Relaxed structures: NaVO2F2

In NaVO2F2, one V atom in 4 was replaced by Ti or Ta. All runs used one cell of 24 atoms, in which the atoms and the lattice relaxed.

NaVO2F2 (P21), relaxed in HSE06:
{"group": "P2_1", "cell": {"a": 6.466, "b": 3.51, "c": 7.251, "beta": 109.04}, "sites": [["F", "2a", 0.123, 0.9785, 0.8817], ["F", "2a", 0.365, 0.4783, 0.2429], ["Na", "2a", 0.1354, 0.9803, 0.2143], ["O", "2a", 0.2205, 0.0307, 0.5608], ["O", "2a", 0.4029, 0.491, 0.8561], ["V", "2a", 0.3602, 0.0246, 0.7819]]}

NaVO2F2 (P21), relaxed in r2SCAN+D3(BJ)-ATM:
{"group": "P2_1", "cell": {"a": 6.348, "b": 3.524, "c": 7.114, "beta": 109.63}, "sites": [["F", "2a", 0.1228, 0.9813, 0.8881], ["F", "2a", 0.3592, 0.4811, 0.245], ["Na", "2a", 0.1289, 0.9823, 0.214], ["O", "2a", 0.2131, 0.0241, 0.5566], ["O", "2a", 0.4063, 0.4942, 0.8597], ["V", "2a", 0.363, 0.0204, 0.7846]]}

Ti substituting for V in NaVO2F2 (P21), 1 in 4, spin-polarized, relaxed in HSE06:
24
Lattice="0.0051 7.0904 0.0473 6.4756 -3.5408 0.033 -4.0035 -0.0465 -6.9169" pbc="T T T"
F 1.354 -0.113 -6.057
F 1.363 3.462 -6.012
O -0.542 5.234 -5.992
O -0.455 1.726 -5.742
Na 2.829 -1.861 -5.411
V -0.41 0.047 -5.399
Na 2.797 1.681 -5.381
V -0.406 3.589 -5.358
F -2.243 -0.105 -5.288
F -2.238 3.439 -5.229
O -0.071 -0.075 -3.883
O -0.059 3.719 -3.848
O 2.484 1.707 -3.063
O 2.514 -1.779 -3.04
F 4.725 1.771 -1.687
F 4.803 -1.776 -1.541
Na -0.318 -0.039 -1.483
V 2.867 1.737 -1.543
Na -0.315 3.56 -1.442
Ti 2.951 -1.804 -1.221
O 2.985 0.075 -0.956
O 2.958 3.452 -1.006
F 1.08 1.756 -0.841
F 1.07 5.309 -0.665

Ti substituting for V in NaVO2F2 (P21), 1 in 4, spin-polarized, relaxed in PBEsol:
24
Lattice="0.0042 7.1937 0.0388 6.4035 -3.5929 0.0085 -3.9288 -0.0392 -6.8272" pbc="T T T"
F 1.364 -0.11 -6.023
F 1.369 3.492 -5.993
O -0.503 5.326 -5.879
O -0.461 1.753 -5.786
V -0.396 0.068 -5.373
Na 2.774 -1.893 -5.325
F -2.224 -0.108 -5.255
Na 2.765 1.699 -5.326
V -0.391 3.653 -5.339
F -2.219 3.478 -5.212
O -0.045 0.019 -3.829
O -0.033 3.713 -3.799
O 2.501 -1.788 -2.992
O 2.456 1.784 -3.039
F 4.708 1.786 -1.656
F 4.796 -1.819 -1.489
Na -0.263 -0.046 -1.467
V 2.856 1.789 -1.501
Na -0.266 3.596 -1.44
Ti 2.922 -1.805 -1.259
O 2.953 0.063 -0.99
O 2.938 3.511 -1.004
F 1.086 1.774 -0.78
F 1.056 5.371 -0.64

Ti substituting for V in NaVO2F2 (P21), 1 in 4, spin-polarized, relaxed in r2SCAN:
24
Lattice="0.004 7.1432 0.0439 6.3851 -3.5678 0.0007 -3.912 -0.0439 -6.7885" pbc="T T T"
F 1.383 -0.104 -5.993
F 1.39 3.482 -5.959
O -0.497 5.281 -5.871
O -0.439 1.743 -5.702
Na 2.792 -1.875 -5.362
V -0.383 0.047 -5.323
Na 2.759 1.693 -5.314
V -0.376 3.606 -5.28
F -2.217 -0.107 -5.194
F -2.211 3.47 -5.139
O -0.024 -0.047 -3.789
O -0.005 3.699 -3.752
O 2.463 -1.78 -3.04
O 2.431 1.743 -3.043
F 4.696 1.778 -1.671
F 4.776 -1.795 -1.544
V 2.84 1.766 -1.512
Na -0.28 -0.041 -1.447
Na -0.275 3.58 -1.412
Ti 2.917 -1.798 -1.236
O 2.951 0.065 -0.955
O 2.924 3.488 -1.001
F 1.063 1.764 -0.783
F 1.041 5.342 -0.65

Ti substituting for V in NaVO2F2 (P21), 1 in 4, spin-polarized, relaxed in r2SCAN+D3(BJ)-ATM:
24
Lattice="0.0045 7.1322 0.0476 6.3504 -3.5618 -0.007 -3.8848 -0.048 -6.7419" pbc="T T T"
F 1.39 -0.102 -5.963
F 1.397 3.475 -5.926
O -0.484 5.266 -5.829
O -0.43 1.746 -5.662
Na 2.781 -1.87 -5.335
V -0.376 0.044 -5.295
Na 2.748 1.688 -5.282
V -0.36 3.596 -5.228
F -2.207 -0.109 -5.148
F -2.193 3.466 -5.075
O -0.012 -0.056 -3.763
O 0.028 3.692 -3.705
O 2.431 -1.762 -3.04
O 2.401 1.693 -3.032
F 4.674 1.781 -1.682
F 4.753 -1.784 -1.563
V 2.823 1.744 -1.506
Na -0.279 -0.037 -1.441
Na -0.27 3.58 -1.395
Ti 2.899 -1.807 -1.241
O 2.897 3.486 -1.021
O 2.945 0.067 -0.922
F 1.051 1.763 -0.768
F 1.029 5.343 -0.644

Ta substituting for V in NaVO2F2 (P21), 1 in 4, relaxed in HSE06:
24
Lattice="-0.0033 7.1625 -0.04 6.5208 -3.5846 0.101 -4.0539 0.0395 -6.9164" pbc="T T T"
F 1.326 3.66 -6.071
F 1.335 0.084 -6.035
O -0.545 5.431 -6.034
O -0.501 1.828 -5.73
V -0.447 -0.093 -5.4
V -0.446 3.498 -5.409
Na 2.817 -1.721 -5.315
F -2.283 0.061 -5.287
Na 2.757 1.865 -5.33
F -2.282 3.695 -5.32
O -0.118 -0.201 -3.879
O -0.113 3.625 -3.886
O 2.515 -1.81 -3.068
O 2.54 1.78 -2.994
F 4.877 -1.795 -1.616
F 4.761 1.788 -1.627
Na -0.328 -0.02 -1.477
V 2.907 1.784 -1.475
Na -0.33 3.606 -1.5
Ta 2.932 -1.799 -1.383
O 3.025 0.095 -0.893
O 3.026 3.48 -0.897
F 1.107 1.792 -0.827
F 1.034 5.377 -0.769

Ta substituting for V in NaVO2F2 (P21), 1 in 4, relaxed in PBEsol:
24
Lattice="-0.0026 7.2176 -0.0316 6.4566 -3.6115 0.0987 -4.0169 0.0317 -6.8716" pbc="T T T"
F 1.315 3.678 -6.063
F 1.323 0.081 -6.032
O -0.543 5.454 -5.98
O -0.523 1.826 -5.755
V -0.46 -0.09 -5.396
V -0.46 3.517 -5.406
Na 2.747 -1.741 -5.284
F -2.296 0.053 -5.268
Na 2.688 1.873 -5.27
F -2.293 3.717 -5.293
O -0.107 3.624 -3.86
O -0.114 -0.161 -3.85
O 2.467 -1.828 -3.054
O 2.519 1.788 -2.948
F 4.854 -1.807 -1.61
F 4.748 1.802 -1.57
Na -0.281 -0.015 -1.491
Na -0.284 3.63 -1.508
Ta 2.913 -1.817 -1.362
V 2.9 1.793 -1.407
O 3.005 0.077 -0.861
O 3.005 3.52 -0.865
F 1.101 1.805 -0.761
F 1.023 5.419 -0.728

Ta substituting for V in NaVO2F2 (P21), 1 in 4, relaxed in r2SCAN:
24
Lattice="-0.0026 7.1945 -0.0361 6.4286 -3.6001 0.0883 -3.9866 0.0361 -6.8206" pbc="T T T"
F 1.345 0.078 -5.986
F 1.336 3.669 -6.019
O -0.525 5.443 -5.936
O -0.501 1.828 -5.698
Na 2.759 -1.732 -5.286
V -0.44 -0.084 -5.332
Na 2.694 1.87 -5.27
V -0.44 3.518 -5.346
F -2.279 0.053 -5.213
F -2.276 3.707 -5.24
O -0.093 -0.16 -3.793
O -0.087 3.625 -3.806
O 2.45 -1.823 -3.068
O 2.494 1.784 -2.969
F 4.839 -1.803 -1.622
F 4.733 1.796 -1.596
Na -0.289 -0.014 -1.451
Na -0.293 3.616 -1.469
Ta 2.896 -1.811 -1.383
V 2.882 1.789 -1.436
O 2.989 0.08 -0.875
O 2.99 3.506 -0.879
F 1.082 1.8 -0.772
F 1.009 5.4 -0.737

Ta substituting for V in NaVO2F2 (P21), 1 in 4, relaxed in r2SCAN+D3(BJ)-ATM:
24
Lattice="-0.0024 7.1821 -0.0389 6.3915 -3.5938 0.0835 -3.9576 0.0388 -6.7765" pbc="T T T"
F 1.352 0.081 -5.957
F 1.343 3.665 -5.989
O -0.513 5.436 -5.899
O -0.489 1.827 -5.662
Na 2.746 -1.725 -5.266
V -0.429 -0.077 -5.295
V -0.428 3.519 -5.308
F -2.266 0.055 -5.166
Na 2.679 1.871 -5.244
F -2.262 3.704 -5.192
O -0.073 -0.153 -3.758
O -0.067 3.623 -3.771
O 2.419 -1.82 -3.064
O 2.462 1.778 -2.965
F 4.817 -1.802 -1.636
F 4.71 1.791 -1.611
Na -0.287 3.608 -1.456
Ta 2.878 -1.809 -1.384
Na -0.283 -0.015 -1.441
V 2.863 1.784 -1.436
O 2.972 0.078 -0.872
O 2.972 3.5 -0.879
F 1.068 1.795 -0.762
F 0.996 5.391 -0.73
